Crystal record: CoCu3Al3 (Imm2)

The starting structure is that of Cu (Fm-3m), with 3/7 of the Cu replaced by Al and 1/7 of the Cu replaced by Co in one ordered arrangement.

Method
Quantum ESPRESSO relaxed the cell in PBEsol, with GBRV 1.5 ultrasoft PBEsol pseudopotentials, cutoffs of 45 Ry for the orbitals and 360 Ry for the density, and Gaussian smearing of 0.1 eV. A copy was also relaxed with the machine-learned potential MACE-MPA-0.

Computing times, on virtual CPUs of a shared server
Method | k-points | One run
PBEsol (Quantum ESPRESSO) | 13×13×13 | 3.2 min on 16 CPUs
TPSS (VASP) | 13×13×13 | not given
MACE-MPA-0 | n/a | under 1 s on 1 CPU
One run is the wall time to compute the 7-atom cell from scratch, at fixed geometry with those k-points, plus any analysis of its bands, orbitals and charges, which differs between methods.

The properties listed below are for a state with no moment on Co. The density of states is a broadened average over interpolated bands, and can be 20% or more from the value at the Fermi level itself. The k-mesh alone can make changes of about 3% in the density of states, so its trend here is hardly resolved.

Structure
The crystal is orthorhombic, Imm2 (No. 44), with a = 2.778 Å, b = 3.421 Å, c = 18.207 Å. Its sites are Al 2a (0, 0, 0.1390), 2a (0, 0, 0.7262), 2a (0, 0, 0.4251); Co 2a (0, 0, 0.2803); Cu 2a (0, 0, 0.9996), 2a (0, 0, 0.5714), 2a (0, 0, 0.8583).

Properties
Method | Formation energy (eV/atom) | Volume per atom (Å³) | Bulk modulus (GPa) | Density of states at E_F (states/eV per atom)
PBEsol | −0.204 | 12.36 | n/a | 0.39
MACE-MPA-0 | −0.205 | 12.79 | 120 | n/a

It has no band gap in PBEsol. The force field EAM has no result, as it relaxes the parent to another structure.

Stability
At 0 K, MACE-MPA-0 finds no imaginary vibration in a supercell of 28 atoms.